Relaxed structures from a DFT study of La on Ta's site in Ta3N5 (Cmcm)

They can include metastable forms and reference structures, such as a clean host or a free molecule. Learned potentials proposed many of the starting structures, and made any amorphous part.

A periodic cell (LaN100Ta59, charge -1, atomic moments summing to 0.8 μB), relaxed in r2SCAN:
160
Lattice="5.8084 -5.1308 10.2984 5.8084 -5.1308 -10.2984 13.553 5.1308 0" pbc="T T T"
Ta 15.485 -1.368 -9.682
N 13.544 -1.961 -9.543
N 5.808 -4.659 -9.143
Ta 9.674 -3.106 -7.71
Ta 13.537 -3.11 -7.722
N 11.618 -2.419 -7.727
N 15.466 -2.437 -7.75
N 5.806 -4.791 -6.564
N 9.686 -4.64 -6.364
N 13.544 -4.643 -6.372
N 15.472 0.49 -6.374
Ta 19.359 -1.46 -6.076
N 17.405 -2.029 -5.977
N 21.314 -2.027 -5.978
N 9.695 -1.951 -5.929
N 13.563 -1.962 -5.912
Ta 9.663 -6.495 -5.768
Ta 11.622 -1.363 -5.769
Ta 15.501 -1.365 -5.773
Ta 7.725 -1.403 -5.725
Ta 17.401 -3.791 -4.559
Ta 13.56 -3.758 -4.532
Ta 9.708 -3.737 -4.519
Ta 15.462 1.389 -4.53
N 19.364 -3.351 -4.38
N 15.486 -3.15 -4.396
N 11.637 -3.145 -4.386
N 13.536 1.987 -4.395
La 5.808 -4 -4.254
N 3.731 -3.018 -4.324
N 7.884 -3.016 -4.32
N 19.354 -1.086 -4.128
N 9.622 -5.611 -3.928
N 13.551 -5.609 -3.926
N 11.626 -0.479 -3.923
N 15.549 -0.482 -3.931
N 7.739 -0.435 -3.897
N 11.609 -7.819 -2.594
Ta 9.674 -7.149 -2.575
Ta 13.551 -7.144 -2.577
N 17.414 -2.77 -2.554
N 21.313 -2.765 -2.557
N 13.573 -2.716 -2.568
Ta 11.641 -2.015 -2.563
Ta 15.506 -2.026 -2.578
N 11.6 2.407 -2.576
Ta 13.534 3.115 -2.578
N 9.737 -2.693 -2.52
Ta 19.367 -2.104 -2.48
Ta 3.831 -1.945 -2.544
Ta 7.794 -1.946 -2.541
N 15.436 2.44 -2.526
N 5.81 -2.442 -2.386
N 19.366 -0.454 -1.33
N 9.683 -5.619 -1.226
N 13.548 -5.62 -1.224
N 17.419 -5.623 -1.225
N 21.303 -5.618 -1.232
N 11.635 -0.495 -1.229
N 15.481 -0.495 -1.241
N 3.794 -0.446 -1.191
N 7.828 -0.449 -1.185
N 9.69 -8.288 -0.756
N 13.545 -8.278 -0.765
N 3.851 -3.165 -0.756
N 9.673 1.978 -0.759
N 13.528 1.956 -0.756
N 7.769 -3.161 -0.749
N 11.638 -3.168 -0.74
N 15.486 -3.165 -0.747
N 19.365 -3.211 -0.682
Ta 11.616 -8.895 -0.628
Ta 9.693 -3.768 -0.621
Ta 13.558 -3.777 -0.613
Ta 17.41 -3.781 -0.617
Ta 21.322 -3.776 -0.615
Ta 5.81 -3.698 -0.623
Ta 7.743 1.394 -0.601
Ta 11.603 1.356 -0.631
Ta 15.478 1.362 -0.644
Ta 9.692 -6.507 0.629
Ta 13.536 -6.511 0.631
Ta 17.415 -6.504 0.625
Ta 3.862 -1.355 0.628
Ta 7.761 -1.362 0.633
Ta 11.619 -1.4 0.614
Ta 15.486 -1.391 0.605
Ta 19.364 -1.372 0.614
Ta 13.544 3.746 0.571
N 5.814 -1.963 0.739
N 17.427 -1.969 0.747
N 11.605 3.153 0.75
N 15.485 3.159 0.749
N 11.616 -7.11 0.763
N 15.481 -7.103 0.767
N 9.686 -1.981 0.77
N 13.555 -1.977 0.772
N 21.3 -1.965 0.751
N 9.693 -4.659 1.231
N 13.558 -4.659 1.229
N 17.398 -4.659 1.236
N 21.323 -4.657 1.234
N 5.811 -4.649 1.196
N 3.882 0.488 1.245
N 7.724 0.49 1.243
N 11.563 0.454 1.202
N 15.509 0.456 1.2
N 3.889 -2.441 2.543
N 19.355 -2.407 2.534
Ta 11.558 1.966 2.534
Ta 15.533 1.965 2.528
N 13.548 2.546 2.46
Ta 11.612 -8.283 2.601
N 9.676 -7.575 2.574
N 13.551 -7.572 2.581
Ta 5.813 -3.119 2.564
Ta 9.677 -3.138 2.583
Ta 13.551 -3.136 2.584
Ta 17.425 -3.116 2.563
Ta 21.298 -3.109 2.569
N 11.615 -2.456 2.577
N 7.743 -2.433 2.569
N 15.492 -2.446 2.568
N 9.673 -4.655 3.933
N 13.546 -4.655 3.933
N 5.805 -4.641 3.908
N 17.438 -4.647 3.919
N 15.548 0.45 3.904
N 11.561 0.45 3.905
N 11.613 -7.118 4.361
N 5.796 -1.958 4.37
N 9.667 -1.961 4.375
N 13.553 -1.957 4.373
N 17.431 -1.981 4.373
N 21.278 -1.956 4.353
Ta 7.734 -1.364 4.529
Ta 11.606 -1.393 4.521
Ta 15.496 -1.394 4.518
Ta 19.359 -1.361 4.52
Ta 9.692 -6.535 4.571
Ta 9.672 -3.754 5.749
Ta 13.548 -3.757 5.75
Ta 15.52 1.34 5.738
Ta 5.808 -3.755 5.758
Ta 17.42 -3.765 5.762
N 7.736 -3.152 5.901
N 11.61 -3.155 5.904
N 15.487 -3.163 5.902
N 3.879 -3.148 5.901
N 9.678 -5.567 6.397
N 11.596 -0.494 6.371
N 15.513 -0.497 6.367
N 19.352 -0.475 6.358
N 9.672 -2.689 7.727
N 13.548 -2.688 7.727
Ta 11.61 -2.025 7.722
Ta 15.482 -2.024 7.721
N 19.345 -0.487 9.039
N 11.609 -3.161 9.539
Ta 9.669 -3.735 9.699

A periodic cell (LaN100Ta59, charge +1, atomic moments summing to 0.7 μB), relaxed in r2SCAN:
160
Lattice="5.8084 -5.1308 10.2984 5.8084 -5.1308 -10.2984 13.553 5.1308 0" pbc="T T T"
Ta 15.483 -1.371 -9.691
N 13.544 -1.959 -9.545
N 5.816 -4.66 -9.152
N 15.465 -2.447 -7.752
Ta 9.67 -3.097 -7.723
Ta 13.527 -3.111 -7.729
N 11.613 -2.408 -7.732
N 5.806 -4.718 -6.555
N 9.701 -4.634 -6.382
N 13.54 -4.638 -6.381
N 15.457 0.498 -6.386
Ta 19.355 -1.422 -6.331
N 17.428 -1.961 -6.01
N 21.289 -1.964 -6.01
N 9.688 -1.965 -5.919
N 13.563 -1.957 -5.915
Ta 9.665 -6.469 -5.795
Ta 11.615 -1.358 -5.773
Ta 15.494 -1.342 -5.797
Ta 7.712 -1.406 -5.726
Ta 17.368 -3.753 -4.558
Ta 13.545 -3.754 -4.541
Ta 9.693 -3.733 -4.52
Ta 15.477 1.394 -4.527
N 15.507 -3.171 -4.414
N 11.634 -3.144 -4.396
N 19.361 -2.955 -4.372
N 13.536 1.987 -4.404
N 3.785 -3.076 -4.336
N 7.833 -3.072 -4.331
N 19.363 -1.554 -4.273
La 5.813 -4.178 -4.175
N 9.594 -5.617 -3.946
N 13.552 -5.602 -3.935
N 11.614 -0.469 -3.932
N 15.571 -0.488 -3.948
N 7.742 -0.443 -3.905
N 11.601 -7.805 -2.614
Ta 9.676 -7.131 -2.564
Ta 13.556 -7.135 -2.587
N 13.577 -2.702 -2.589
Ta 3.856 -1.966 -2.573
Ta 7.776 -1.964 -2.566
Ta 11.635 -2.006 -2.579
Ta 15.496 -2.008 -2.569
N 11.594 2.427 -2.587
N 15.45 2.437 -2.554
Ta 13.536 3.112 -2.6
N 9.725 -2.691 -2.546
N 17.419 -2.739 -2.54
N 21.302 -2.738 -2.542
N 5.813 -2.513 -2.42
Ta 19.36 -2.164 -2.259
N 19.361 -0.446 -1.356
N 9.678 -5.615 -1.232
N 13.547 -5.61 -1.235
N 17.403 -5.61 -1.225
N 21.31 -5.606 -1.233
N 3.828 -0.45 -1.208
N 7.802 -0.455 -1.197
N 11.64 -0.488 -1.242
N 15.469 -0.492 -1.247
N 9.7 -8.287 -0.761
N 13.549 -8.273 -0.782
N 3.857 -3.17 -0.769
N 7.766 -3.164 -0.755
N 11.63 -3.156 -0.758
N 9.668 1.987 -0.777
N 13.532 1.96 -0.784
N 15.472 -3.16 -0.75
Ta 11.598 1.366 -0.658
Ta 15.487 1.373 -0.662
Ta 11.632 -8.89 -0.632
Ta 9.685 -3.757 -0.624
Ta 13.54 -3.774 -0.619
Ta 17.358 -3.796 -0.578
Ta 21.372 -3.785 -0.582
Ta 5.81 -3.687 -0.608
N 19.361 -3.238 -0.613
Ta 7.74 1.389 -0.615
Ta 13.545 3.755 0.514
Ta 9.693 -6.492 0.632
Ta 13.543 -6.504 0.62
Ta 17.415 -6.512 0.627
Ta 7.763 -1.357 0.621
Ta 11.614 -1.397 0.599
Ta 15.476 -1.387 0.606
Ta 3.866 -1.343 0.603
N 11.619 -7.101 0.744
N 5.815 -1.977 0.736
Ta 19.358 -1.373 0.712
N 11.601 3.158 0.727
N 15.493 3.166 0.726
N 15.482 -7.105 0.752
N 9.684 -1.983 0.762
N 13.549 -1.969 0.768
N 17.417 -1.964 0.754
N 21.3 -1.957 0.752
N 13.55 -4.651 1.219
N 17.368 -4.66 1.247
N 21.355 -4.659 1.242
N 5.812 -4.647 1.201
N 9.699 -4.649 1.226
N 3.877 0.493 1.231
N 7.724 0.492 1.232
N 11.534 0.46 1.185
N 15.534 0.463 1.187
N 13.549 2.517 2.375
N 3.893 -2.449 2.543
N 19.354 -2.396 2.537
Ta 11.532 1.952 2.496
Ta 15.567 1.958 2.497
Ta 11.621 -8.236 2.586
N 9.678 -7.555 2.563
N 13.557 -7.55 2.567
Ta 5.825 -3.113 2.58
Ta 9.682 -3.13 2.587
Ta 13.54 -3.133 2.581
Ta 17.399 -3.107 2.576
Ta 21.317 -3.097 2.574
N 7.747 -2.428 2.573
N 11.614 -2.432 2.577
N 15.481 -2.427 2.571
N 9.68 -4.652 3.932
N 13.542 -4.652 3.932
N 5.817 -4.639 3.908
N 17.424 -4.636 3.917
N 11.59 0.49 3.917
N 15.523 0.489 3.916
N 11.616 -7.114 4.353
N 5.795 -1.957 4.375
N 17.421 -1.956 4.372
N 21.288 -1.967 4.364
N 9.679 -1.946 4.381
N 13.55 -1.948 4.369
Ta 7.742 -1.357 4.522
Ta 11.618 -1.371 4.521
Ta 15.479 -1.369 4.521
Ta 19.362 -1.36 4.53
Ta 9.713 -6.538 4.572
Ta 9.682 -3.751 5.746
Ta 13.548 -3.752 5.745
Ta 15.55 1.38 5.74
Ta 17.414 -3.753 5.758
Ta 5.821 -3.749 5.755
N 3.855 -3.173 5.886
N 7.742 -3.153 5.894
N 11.615 -3.125 5.897
N 15.482 -3.131 5.894
N 19.356 -0.469 6.35
N 9.693 -5.577 6.389
N 11.678 -0.445 6.373
N 15.423 -0.447 6.369
N 9.679 -2.671 7.716
N 13.546 -2.68 7.721
Ta 11.617 -2.006 7.718
Ta 15.469 -2.007 7.714
N 19.351 -0.474 9.005
N 11.611 -3.145 9.528
Ta 9.674 -3.733 9.681

A periodic cell (LaN100Ta59, charge +3, atomic moments summing to 0.7 μB), relaxed in r2SCAN:
160
Lattice="5.8084 -5.1308 10.2984 5.8084 -5.1308 -10.2984 13.553 5.1308 0" pbc="T T T"
Ta 15.473 -1.362 -9.701
N 13.531 -1.949 -9.561
N 5.793 -4.671 -9.105
N 15.431 -2.45 -7.773
N 11.591 -2.413 -7.756
Ta 9.657 -3.096 -7.705
Ta 13.494 -3.125 -7.748
Ta 5.795 -3.219 -7.607
N 5.762 -4.806 -6.384
N 13.556 -4.663 -6.383
N 9.769 -4.622 -6.372
N 15.554 0.477 -6.353
Ta 19.281 -1.568 -6.185
N 13.506 -1.996 -5.96
N 17.343 -1.976 -5.98
N 9.683 -1.925 -5.953
N 21.278 -1.899 -5.975
N 5.765 -2.023 -5.874
Ta 9.651 -6.469 -5.766
Ta 7.672 -1.375 -5.754
Ta 15.402 -1.386 -5.787
Ta 11.595 -1.329 -5.787
Ta 13.559 -3.774 -4.546
Ta 9.774 -3.696 -4.548
Ta 17.411 -3.71 -4.538
Ta 15.266 1.329 -4.496
N 15.489 -3.154 -4.416
N 11.661 -3.115 -4.389
N 7.951 -2.944 -4.363
N 19.321 -2.833 -4.405
La 6.436 -4.457 -4.086
N 15.054 -0.539 -3.968
N 9.442 -5.551 -3.936
N 13.548 -5.617 -3.926
N 11.561 -0.454 -3.941
N 7.679 -0.403 -3.916
N 17.425 0.743 -3.889
N 17.664 -0.34 -3.496
N 15.569 2.452 -2.715
N 11.584 -7.795 -2.607
Ta 9.646 -7.119 -2.569
Ta 13.529 -7.143 -2.578
N 13.558 -2.753 -2.566
N 21.249 -2.664 -2.559
Ta 11.638 -1.973 -2.568
Ta 15.434 -2.021 -2.588
Ta 7.79 -1.882 -2.563
N 11.605 2.499 -2.587
Ta 13.55 3.154 -2.585
N 17.359 -2.871 -2.532
N 5.825 -2.584 -2.539
N 9.734 -2.632 -2.53
Ta 3.943 -1.851 -2.463
Ta 19.275 -2.154 -2.363
N 19.419 -0.453 -1.383
N 15.553 -0.485 -1.262
N 9.702 -5.594 -1.236
N 13.52 -5.625 -1.213
N 17.336 -5.615 -1.213
N 21.306 -5.575 -1.228
N 11.682 -0.454 -1.248
N 3.903 -0.444 -1.201
N 7.794 -0.423 -1.204
N 9.675 -8.272 -0.784
N 13.53 -8.285 -0.772
N 3.875 -3.157 -0.762
N 7.755 -3.144 -0.792
N 9.672 2.003 -0.793
N 13.58 1.979 -0.827
N 19.333 -3.195 -0.715
N 11.626 -3.13 -0.744
N 15.446 -3.136 -0.721
Ta 11.611 1.403 -0.672
Ta 15.52 1.361 -0.658
Ta 11.616 -8.862 -0.587
Ta 13.526 -3.779 -0.61
Ta 17.325 -3.79 -0.595
Ta 21.339 -3.75 -0.581
Ta 5.827 -3.703 -0.618
Ta 9.688 -3.73 -0.64
Ta 7.728 1.433 -0.625
Ta 13.545 3.766 0.531
Ta 9.693 -6.475 0.611
Ta 13.498 -6.494 0.644
Ta 17.399 -6.49 0.642
Ta 11.626 -1.373 0.593
Ta 15.486 -1.384 0.61
Ta 7.746 -1.338 0.611
N 5.814 -1.982 0.736
N 9.675 -1.95 0.742
Ta 3.866 -1.357 0.664
Ta 19.378 -1.374 0.684
N 11.605 3.17 0.724
N 15.489 3.179 0.742
N 11.594 -7.125 0.779
N 15.449 -7.113 0.759
N 17.433 -1.961 0.759
N 21.306 -1.962 0.757
N 13.553 -1.945 0.771
N 5.81 -4.648 1.183
N 9.686 -4.626 1.215
N 13.522 -4.644 1.237
N 21.294 -4.645 1.238
N 3.843 0.487 1.234
N 7.691 0.498 1.217
N 11.53 0.487 1.171
N 15.509 0.493 1.177
N 17.392 -4.649 1.259
N 13.524 2.578 2.447
Ta 9.687 -3.077 2.536
Ta 11.479 1.948 2.5
Ta 15.555 1.981 2.51
N 9.678 -7.579 2.562
N 13.512 -7.59 2.606
Ta 5.838 -3.108 2.58
Ta 13.535 -3.097 2.582
Ta 17.407 -3.077 2.579
Ta 21.328 -3.138 2.608
N 3.887 -2.431 2.553
N 7.741 -2.406 2.568
N 11.607 -2.401 2.562
N 15.486 -2.4 2.574
N 19.388 -2.379 2.563
N 5.854 -4.637 3.901
N 9.709 -4.612 3.882
N 13.532 -4.62 3.928
N 17.404 -4.604 3.923
N 11.551 0.49 3.912
N 15.483 0.54 3.922
Ta 9.718 -6.419 4.382
N 5.787 -1.968 4.387
N 9.668 -2.022 4.417
N 13.538 -1.915 4.367
N 17.427 -1.909 4.378
N 21.358 -2.041 4.484
Ta 7.738 -1.373 4.529
Ta 11.605 -1.345 4.536
Ta 15.474 -1.316 4.528
Ta 19.376 -1.341 4.514
Ta 13.522 -3.721 5.739
Ta 9.67 -3.762 5.793
Ta 5.791 -3.73 5.774
Ta 17.341 -3.743 5.761
Ta 15.449 1.458 5.761
N 7.728 -3.181 5.909
N 19.275 -3.162 5.898
N 3.825 -3.115 5.898
N 11.592 -3.141 5.912
N 15.454 -3.086 5.901
N 9.688 -5.723 6.279
N 19.335 -0.467 6.341
N 11.669 -0.443 6.368
N 15.4 -0.397 6.366
N 9.659 -2.724 7.712
N 13.53 -2.637 7.73
Ta 11.603 -1.988 7.715
Ta 15.462 -1.956 7.712
N 19.372 -0.457 9.029
N 11.594 -3.142 9.53
Ta 9.668 -3.684 9.725

A periodic cell (LaN50Ta29, charge +4), relaxed in r2SCAN:
80
Lattice="0 -10.2616 0 0 0 10.2984 -9.6807 -5.1308 0" pbc="T T T"
Ta -7.713 -11.652 0.591
Ta -3.906 -11.581 0.646
Ta -5.825 -6.455 0.64
Ta -2.02 -6.517 0.6
Ta -0.025 -1.626 0.648
N -0.033 -7.193 0.677
N -5.833 -12.213 0.751
N -3.906 -7.087 0.752
N -7.752 -7.032 0.848
N -1.989 -1.908 0.841
N -7.675 -9.812 1.216
N -3.898 -9.741 1.244
N -2.072 -4.677 1.216
N -5.841 -4.612 1.24
N -0.039 -10.016 1.93
N -0.031 -2.782 2.434
Ta -7.608 -8.352 2.546
Ta -2.146 -3.222 2.541
Ta -5.864 -13.349 2.596
N -7.775 -12.609 2.574
Ta -3.895 -8.21 2.593
Ta -0.036 -7.975 2.57
N -5.779 -7.569 2.565
N -1.968 -7.453 2.577
N -3.965 -2.44 2.567
N -0.029 -9.997 3.205
N -3.918 -9.716 3.943
N -5.829 -4.59 3.943
N -7.753 -9.739 3.993
N -1.955 -4.598 3.993
Ta -0.032 -1.709 4.063
N -7.745 -6.997 4.233
N -1.997 -1.866 4.245
N -5.831 -12.176 4.396
N -0.031 -7.09 4.384
N -3.906 -7.035 4.387
Ta -3.915 -11.557 4.534
Ta -5.821 -6.43 4.539
Ta -7.769 -11.619 4.604
Ta -1.97 -6.479 4.594
La -0.035 -9.21 5.835
Ta -7.729 -8.844 5.794
Ta -3.934 -8.833 5.788
Ta -5.798 -3.703 5.791
Ta -2.004 -3.705 5.797
N -0.019 -2.809 5.85
N -5.88 -8.233 5.919
N -2.07 -8.153 5.949
N -3.853 -3.105 5.921
N -7.668 -13.297 5.952
N -0.02 -1.321 6.131
N -7.824 -10.663 6.422
N -3.834 -10.694 6.379
N -5.889 -5.566 6.38
N -1.929 -5.523 6.423
Ta -7.67 -12.228 7.704
Ta -2.057 -7.086 7.704
N -5.764 -12.886 7.755
Ta -3.851 -12.204 7.762
N -7.809 -7.854 7.795
N -3.967 -7.76 7.759
N -0.03 -7.741 7.8
Ta -5.871 -7.078 7.761
N -1.918 -2.716 7.795
Ta -0.018 -1.977 7.991
N -7.718 -10.725 9.073
N -3.891 -10.712 9.094
N -5.837 -5.583 9.091
N -2.018 -5.591 9.075
N -0.022 -0.428 9.204
N -7.74 -13.413 9.527
Ta -0.036 -8.686 9.473
N -2 -8.279 9.524
N -5.847 -8.25 9.575
N -3.894 -3.122 9.572
Ta -7.704 -8.92 9.672
Ta -3.93 -8.859 9.698
Ta -2.043 -3.782 9.669
Ta -5.816 -3.733 9.695
N -0.025 -3.186 9.698

A periodic cell (LaN50Ta29, charge +4), relaxed in r2SCAN:
80
Lattice="0 -10.2616 0 0 0 10.2984 -9.6807 -5.1308 0" pbc="T T T"
Ta -7.636 -11.599 0.579
Ta -3.874 -11.529 0.603
Ta -1.979 -6.475 0.558
Ta -5.755 -6.408 0.592
N -9.655 -12.109 0.723
N -3.862 -7.05 0.725
Ta -9.666 -6.444 0.668
N -1.938 -1.915 0.736
N -5.761 -12.187 0.754
N -7.72 -7.027 0.762
N -7.516 -9.753 1.235
N -3.845 -9.714 1.227
N -5.771 -4.592 1.216
N -2.141 -4.625 1.212
N -9.666 -14.86 1.305
Ta -9.667 -13.175 2.338
Ta -7.551 -8.21 2.418
Ta -2.078 -3.143 2.386
N -0.007 -2.519 2.368
N -7.72 -12.621 2.526
N -5.74 -7.491 2.53
N -1.929 -7.453 2.525
Ta -3.829 -8.18 2.563
Ta -5.826 -3.097 2.567
N -3.881 -2.408 2.593
N -3.853 -9.705 3.912
N -5.87 -4.613 3.919
N -8.228 -9.702 4.05
N -1.58 -4.458 4.069
N -9.678 -12.378 4.287
N -5.827 -12.134 4.317
Ta -9.607 -8.113 4.292
N -3.858 -6.997 4.331
N -7.685 -7.319 4.367
N -1.893 -1.885 4.403
Ta -7.8 -11.627 4.521
Ta -3.971 -11.552 4.517
Ta -5.83 -6.487 4.532
Ta -1.884 -6.518 4.53
N -1.234 -0.819 4.937
N -0.048 -1.17 5.327
Ta -3.82 -8.808 5.74
Ta -5.804 -3.709 5.742
La -9.624 -14.312 5.931
N -7.628 -13.237 5.914
N -5.712 -8.201 5.949
N -1.984 -8.085 5.916
N -3.888 -3.058 5.869
Ta -7.553 -8.888 5.986
Ta -2.062 -3.823 5.993
N -7.44 -10.736 6.348
N -9.679 -8.618 6.286
N -3.879 -10.664 6.359
N -5.879 -5.556 6.359
N -2.229 -5.62 6.393
Ta -7.656 -12.2 7.71
Ta -3.904 -12.155 7.709
Ta -1.93 -7.093 7.739
Ta -5.715 -7.041 7.743
N -5.769 -12.929 7.751
N -7.67 -7.758 7.758
N -3.846 -7.785 7.781
N -1.975 -2.6 7.76
N -9.639 -12.812 7.863
Ta -9.654 -7.297 7.914
N -9.652 -5.541 8.932
N -7.707 -10.664 9.07
N -3.876 -10.677 9.077
N -5.757 -5.539 9.066
N -1.897 -5.532 9.06
N -5.774 -8.22 9.548
N -3.872 -3.091 9.535
Ta -9.645 -13.934 9.583
N -7.706 -13.349 9.572
N -9.66 -8.267 9.566
N -1.91 -8.227 9.572
Ta -2.025 -3.7 9.649
Ta -7.637 -8.851 9.679
Ta -3.855 -8.825 9.664
Ta -5.786 -3.694 9.664

A periodic cell (LaN50Ta29, charge +4), relaxed in HSE06:
80
Lattice="0 -10.2616 0 0 0 10.2984 -9.6807 -5.1308 0" pbc="T T T"
Ta -7.761 -11.637 0.618
Ta -3.885 -11.614 0.593
Ta -9.63 -6.485 0.607
Ta -5.757 -6.453 0.597
N -5.826 -12.228 0.736
N -7.691 -7.092 0.731
Ta -1.917 -6.552 0.677
N -1.92 -1.983 0.702
N -9.668 -12.282 0.768
N -3.855 -7.111 0.761
N -7.654 -9.769 1.216
N -3.877 -9.764 1.197
N -0.013 -9.809 1.166
N -2.065 -4.67 1.219
N -5.835 -4.631 1.185
N -9.665 -7.603 2.424
Ta -7.625 -8.27 2.537
Ta -5.829 -3.104 2.52
Ta -2.049 -3.122 2.476
N -3.886 -2.399 2.503
N -7.758 -12.735 2.583
Ta -3.829 -8.267 2.596
N -1.919 -7.593 2.561
N -5.755 -7.527 2.589
Ta -9.653 -13.487 2.748
N -7.706 -9.722 3.94
N -3.814 -9.748 3.93
N -5.599 -4.62 3.885
N -1.855 -4.564 3.889
N -9.605 -15.016 4.046
Ta -0.03 -1.504 4.113
N -5.794 -12.227 4.312
N -7.731 -7.008 4.339
N -0.018 -7.03 4.302
N -1.977 -1.994 4.327
Ta -1.869 -6.356 4.384
Ta -7.804 -11.627 4.539
Ta -3.896 -11.584 4.488
N -3.798 -7.141 4.482
Ta -5.761 -6.44 4.469
Ta -7.841 -8.809 5.714
Ta -5.668 -3.632 5.661
Ta -4.133 -8.841 5.787
Ta -1.9 -3.674 5.769
N -7.547 -13.226 5.909
N -5.911 -8.254 5.892
N -3.791 -3.105 5.91
N -0.017 -2.798 5.9
N -4.126 -10.738 6.326
N -1.864 -5.656 6.262
N -6.072 -5.518 6.302
N -7.952 -10.633 6.357
N -1.952 -9.611 6.373
La -8.487 -4.849 6.453
N -1.315 -10.462 6.624
N -3.763 -7.753 7.521
N -9.671 -12.889 7.747
N -5.792 -12.896 7.749
Ta -3.929 -12.241 7.738
Ta -7.777 -12.13 7.692
N -7.728 -7.697 7.73
Ta -5.775 -7.069 7.749
Ta -1.826 -6.943 7.816
N -1.969 -2.779 7.754
Ta -0.033 -2.205 7.984
N -9.613 -5.616 8.917
N -5.758 -5.572 9.043
N -7.7 -10.697 9.102
N -3.791 -10.717 9.055
N -1.835 -5.585 9.114
N -5.731 -8.25 9.448
N -7.754 -13.384 9.489
N -1.933 -8.246 9.531
N -9.653 -8.37 9.582
Ta -5.836 -3.698 9.65
N -3.895 -3.131 9.554
Ta -9.677 -13.932 9.711
Ta -7.626 -8.872 9.702
Ta -3.818 -8.882 9.704
Ta -2.031 -3.734 9.728

A periodic cell (LaN50Ta29, charge +3, net moment 1 μB), relaxed in HSE06:
80
Lattice="0 -10.2616 0 0 0 10.2984 -9.6807 -5.1308 0" pbc="T T T"
Ta -7.732 -11.629 0.629
Ta -3.866 -11.619 0.601
Ta -9.612 -6.496 0.576
Ta -5.735 -6.462 0.602
N -7.678 -7.083 0.739
Ta -1.904 -6.547 0.67
N -1.903 -1.985 0.723
N -9.651 -12.267 0.763
N -5.804 -12.226 0.755
N -3.832 -7.124 0.775
N -9.653 -14.932 1.128
N -7.657 -9.767 1.214
N -3.864 -9.77 1.207
N -2.042 -4.681 1.217
N -5.816 -4.641 1.204
N -9.652 -7.625 2.41
Ta -7.602 -8.283 2.538
Ta -5.828 -3.111 2.545
Ta -2.038 -3.149 2.481
N -3.878 -2.436 2.509
N -7.76 -12.715 2.58
Ta -3.813 -8.279 2.62
N -5.73 -7.564 2.594
N -1.893 -7.583 2.564
Ta -9.659 -13.475 2.681
N -0.015 -9.944 3.874
N -7.712 -9.727 3.94
N -5.65 -4.628 3.919
N -1.803 -4.615 3.886
N -3.753 -9.773 3.96
Ta -0.017 -1.559 4.096
N -5.796 -12.218 4.29
N -7.716 -7.019 4.311
N -1.967 -2.042 4.324
N 0.001 -7.176 4.406
Ta -1.85 -6.401 4.41
Ta -7.781 -11.625 4.546
Ta -3.908 -11.628 4.503
N -3.78 -7.151 4.475
Ta -5.76 -6.459 4.504
Ta -7.812 -8.804 5.726
Ta -5.692 -3.702 5.737
Ta -4.088 -8.91 5.81
Ta -1.89 -3.702 5.776
N -7.484 -13.161 5.936
N -5.889 -8.251 5.907
N -3.788 -3.122 5.9
N -0.007 -2.805 5.895
La -9.089 -14.622 6.172
N -4.281 -10.776 6.313
N -1.87 -5.679 6.274
N -5.99 -5.552 6.338
N -7.92 -10.618 6.366
N -1.938 -9.507 6.419
N -1.698 -10.584 6.788
N -3.781 -7.763 7.564
Ta -3.871 -12.229 7.721
Ta -7.687 -12.106 7.725
Ta -5.773 -7.071 7.733
N -5.736 -12.909 7.777
N -9.633 -12.803 7.753
N -7.727 -7.759 7.751
Ta -1.837 -6.955 7.824
N -1.938 -2.896 7.76
Ta -0.006 -2.139 7.92
N -9.586 -5.579 8.891
N -7.66 -10.681 9.11
N -3.77 -10.72 9.06
N -5.717 -5.581 9.067
N -1.846 -5.595 9.116
N -7.717 -13.366 9.502
N -5.725 -8.254 9.475
N -1.907 -8.262 9.527
N -9.645 -8.308 9.56
N -3.867 -3.123 9.564
Ta -9.638 -13.934 9.7
Ta -3.807 -8.878 9.703
Ta -7.625 -8.845 9.686
Ta -5.802 -3.713 9.666
Ta -1.995 -3.72 9.705

A periodic cell (LaN50Ta29, charge +2), relaxed in HSE06:
80
Lattice="0 -10.2616 0 0 0 10.2984 -9.6807 -5.1308 0" pbc="T T T"
Ta -7.726 -11.611 0.609
Ta -3.866 -11.608 0.591
Ta -9.606 -6.476 0.552
Ta -5.74 -6.447 0.587
N -5.8 -12.213 0.75
N -7.682 -7.068 0.736
Ta -1.904 -6.532 0.675
N -1.898 -1.966 0.734
N -9.647 -12.24 0.758
N -3.836 -7.109 0.773
N -9.648 -14.91 1.124
N -7.671 -9.753 1.198
N -3.873 -9.761 1.202
N -2.023 -4.668 1.222
N -5.798 -4.628 1.195
N -9.643 -7.611 2.415
Ta -7.598 -8.285 2.536
Ta -5.834 -3.115 2.542
Ta -2.035 -3.13 2.483
N -3.884 -2.434 2.507
N -7.763 -12.714 2.574
Ta -3.815 -8.277 2.612
N -5.728 -7.576 2.586
N -1.891 -7.576 2.555
Ta -9.657 -13.472 2.665
N -0.021 -9.95 3.834
N -7.724 -9.741 3.93
N -5.681 -4.628 3.924
N -1.805 -4.62 3.872
N -3.703 -9.774 3.957
Ta -0.002 -1.558 4.102
N -5.809 -12.221 4.29
N -7.701 -7.032 4.314
N -1.959 -2.043 4.316
N -0.012 -7.2 4.43
Ta -1.857 -6.403 4.408
Ta -3.917 -11.632 4.505
N -3.778 -7.151 4.459
Ta -5.748 -6.463 4.518
Ta -7.775 -11.642 4.559
Ta -7.776 -8.807 5.723
Ta -4.02 -8.942 5.81
Ta -5.713 -3.697 5.759
Ta -1.885 -3.712 5.758
N -7.521 -13.213 5.944
N -5.871 -8.246 5.927
N -9.677 -7.966 5.881
N -3.78 -3.108 5.882
La -9.361 -14.498 6.152
N -4.362 -10.782 6.274
N -1.881 -5.683 6.27
N -5.893 -5.559 6.346
N -7.862 -10.63 6.359
N -2.091 -9.637 6.531
N -1.813 -10.756 6.888
N -3.782 -7.748 7.595
Ta -3.781 -12.191 7.691
Ta -7.653 -12.125 7.712
N -7.749 -7.734 7.746
Ta -5.769 -7.08 7.713
N -5.71 -12.891 7.764
N -9.646 -12.744 7.779
Ta -1.854 -6.942 7.839
N -1.919 -2.964 7.753
Ta -0.032 -2.084 7.863
N -9.575 -5.544 8.906
N -7.661 -10.669 9.095
N -3.76 -10.702 9.057
N -5.724 -5.57 9.062
N -1.868 -5.582 9.126
N -7.703 -13.356 9.495
N -9.654 -8.26 9.538
N -1.908 -8.257 9.544
N -5.738 -8.246 9.475
N -3.846 -3.094 9.546
Ta -5.782 -3.696 9.639
Ta -9.635 -13.914 9.697
Ta -3.814 -8.856 9.691
Ta -7.648 -8.827 9.661
Ta -1.977 -3.703 9.708
